Relaxed structures: HfZrO4

A uniaxial stress strained HfZrO4 along [100]. Positive strain is tensile. Indices refer to the conventional cell of the ordered crystal (Pmmn). On the tetragonal axes of the simpler crystal in which Zr and Hf aren't told apart, [100] is of the type <100>. The atoms and the rest of the lattice relaxed, so that the only stress is the imposed one.

HfZrO4 (Pmmn), -1.6% uniaxial strain along [100], relaxed in PBEsol (VASP):
{"group": "Pmmn", "origin": 2, "cell": {"a": 3.512, "b": 3.604, "c": 10.325}, "sites": [["Hf", "2a", 0.25, 0.25, 0.1233], ["O", "2b", 0.25, 0.75, 0.0244], ["O", "2b", 0.25, 0.75, 0.271], ["O", "2b", 0.25, 0.75, 0.5242], ["O", "2b", 0.25, 0.75, 0.7749], ["Zr", "2a", 0.25, 0.25, 0.625]]}

HfZrO4 (Pmmn), -0.8% uniaxial strain along [100], relaxed in PBEsol (VASP):
{"group": "Pmmn", "origin": 2, "cell": {"a": 3.54, "b": 3.586, "c": 10.316}, "sites": [["Hf", "2a", 0.25, 0.25, 0.1237], ["O", "2b", 0.25, 0.75, 0.0241], ["O", "2b", 0.25, 0.75, 0.2714], ["O", "2b", 0.25, 0.75, 0.524], ["O", "2b", 0.25, 0.75, 0.7753], ["Zr", "2a", 0.25, 0.25, 0.6254]]}

HfZrO4 (Pmmn), +0.8% uniaxial strain along [100], relaxed in PBEsol (VASP):
{"group": "Pmmn", "origin": 2, "cell": {"a": 3.553, "b": 3.598, "c": 10.301}, "sites": [["Hf", "2a", 0.25, 0.25, 0.8754], ["O", "2b", 0.25, 0.75, 0.0237], ["O", "2b", 0.25, 0.75, 0.2723], ["O", "2b", 0.25, 0.75, 0.5235], ["O", "2b", 0.25, 0.75, 0.7762], ["Zr", "2a", 0.25, 0.25, 0.3738]]}

HfZrO4 (Pmmn), +1.6% uniaxial strain along [100], relaxed in PBEsol (VASP):
{"group": "Pmmn", "origin": 2, "cell": {"a": 3.536, "b": 3.626, "c": 10.296}, "sites": [["Hf", "2a", 0.25, 0.25, 0.8749], ["O", "2b", 0.25, 0.75, 0.0236], ["O", "2b", 0.25, 0.75, 0.2728], ["O", "2b", 0.25, 0.75, 0.5233], ["O", "2b", 0.25, 0.75, 0.7766], ["Zr", "2a", 0.25, 0.25, 0.3733]]}

HfZrO4 (Pmmn), +1.6% uniaxial strain along [100], other dimensions held, relaxed in PBEsol (VASP):
{"group": "Pmmn", "origin": 2, "cell": {"a": 3.569, "b": 3.626, "c": 10.308}, "sites": [["Hf", "2a", 0.25, 0.25, 0.8752], ["O", "2b", 0.25, 0.75, 0.0247], ["O", "2b", 0.25, 0.75, 0.2734], ["O", "2b", 0.25, 0.75, 0.5244], ["O", "2b", 0.25, 0.75, 0.7772], ["Zr", "2a", 0.25, 0.25, 0.3736]]}
